Mn2Ir (C2/m)

Mn2Ir was derived from Fe2Ir (C2/m) by replacing Fe by Mn.

We optimised the atoms and lattice with plane-wave PBEsol in Quantum ESPRESSO, keeping the symmetry. For comparison we relaxed it with the machine-learned potential PET-OMat-S and r2SCAN (VASP).

Computing times, on virtual CPUs of a shared Intel Xeon server
Method | k-points | One run
PBEsol (Quantum ESPRESSO) | 14×14×6 | 2.7 min on 16 CPUs
v2-sregTM (VASP) | 14×14×6 | not given
r2SCAN (VASP) | 14×14×6 | not given
PET-OMat-S | n/a | under 1 s on 1 CPU
One run is the wall time to compute the 6-atom cell from scratch, at fixed geometry with those k-points, plus any analysis of its bands, orbitals and charges, which differs between methods.

The properties listed below are for a state with no moment on Mn. The formation energy's elemental references include antiferromagnetic fcc Mn. The density of states is a broadened average over interpolated bands, and can be 20% or more from the value at the Fermi level itself. A review of the runs doubts the formation energy from r2SCAN (VASP), as a missing or small moment may come from starting with too little spin, or none.

Formation energy (eV/atom): PBEsol gives −0.158, PET-OMat-S gives −0.151, r2SCAN gives 0.199
Volume per atom (Å³): PBEsol gives 11.64, PET-OMat-S gives 11.95, r2SCAN gives 11.81
Bulk modulus (GPa): PET-OMat-S gives 260
Density of states at E_F (states/eV per atom): PBEsol gives 0.99, r2SCAN gives 0.96

It has no band gap in PBEsol, and the states at the Fermi level are mainly Mn d.

At 0 K, PET-OMat-S finds no imaginary vibration in a supercell of 48 atoms.

The crystal is monoclinic (C2/m). Its primitive cell in fractional coordinates:
a, b, c = 4.788, 4.788, 6.032 Å; α, β, γ = 104.09°, 104.09°, 31.47°
Mn 0.0294 0.0294 0.2914
Mn 0.9706 0.9706 0.7086
Mn 0.3676 0.3676 0.9715
Mn 0.6324 0.6324 0.0285
Ir 0.3114 0.3114 0.3542
Ir 0.6886 0.6886 0.6458